Relaxed structures: Y3InN4

Biaxial strain was applied to Y3InN4 in the (0001) plane. Positive strain is tensile. Indices refer to the conventional cell of the ordered crystal (R-3m). On the cubic axes of the simpler crystal in which In and Y aren't told apart, (0001) is of the type {111}. The atoms and the rest of the lattice relaxed, so that the only stress is the imposed one.

Y3InN4 (R-3m), relaxed in PBE:
{"group": "R-3m", "cell": {"a": 3.458, "c": 33.148}, "sites": [["In", "3a", 0, 0, 0], ["N", "6c", 0, 0, 0.1239], ["N", "6c", 0, 0, 0.3739], ["Y", "3b", 0, 0, 0.5], ["Y", "6c", 0, 0, 0.2524]]}

Y3InN4 (R-3m), -2.4% biaxial strain in the (0001) plane, relaxed in PBE:
{"group": "R-3m", "cell": {"a": 3.375, "c": 33.571}, "sites": [["In", "3a", 0, 0, 0], ["N", "6c", 0, 0, 0.1239], ["N", "6c", 0, 0, 0.3737], ["Y", "3b", 0, 0, 0.5], ["Y", "6c", 0, 0, 0.2523]]}

Y3InN4 (R-3m), -1.2% biaxial strain in the (0001) plane, relaxed in PBE:
{"group": "R-3m", "cell": {"a": 3.416, "c": 33.358}, "sites": [["In", "3a", 0, 0, 0], ["N", "6c", 0, 0, 0.1239], ["N", "6c", 0, 0, 0.3738], ["Y", "3b", 0, 0, 0.5], ["Y", "6c", 0, 0, 0.2524]]}

Y3InN4 (R-3m), +1.2% biaxial strain in the (0001) plane, relaxed in PBE:
{"group": "R-3m", "cell": {"a": 3.499, "c": 32.94}, "sites": [["In", "3a", 0, 0, 0], ["N", "6c", 0, 0, 0.1239], ["N", "6c", 0, 0, 0.3739], ["Y", "3b", 0, 0, 0.5], ["Y", "6c", 0, 0, 0.2525]]}

Y3InN4 (R-3m), +2.4% biaxial strain in the (0001) plane, relaxed in PBE:
{"group": "R-3m", "cell": {"a": 3.541, "c": 32.732}, "sites": [["In", "3a", 0, 0, 0], ["N", "6c", 0, 0, 0.1239], ["N", "6c", 0, 0, 0.374], ["Y", "3b", 0, 0, 0.5], ["Y", "6c", 0, 0, 0.2526]]}

Y3InN4 (R-3m), +2.4% biaxial strain in the (0001) plane, other dimensions held, relaxed in PBE:
{"group": "R-3m", "cell": {"a": 3.541, "c": 33.148}, "sites": [["In", "3a", 0, 0, 0], ["N", "6c", 0, 0, 0.1239], ["N", "6c", 0, 0, 0.3741], ["Y", "3b", 0, 0, 0.5], ["Y", "6c", 0, 0, 0.2525]]}
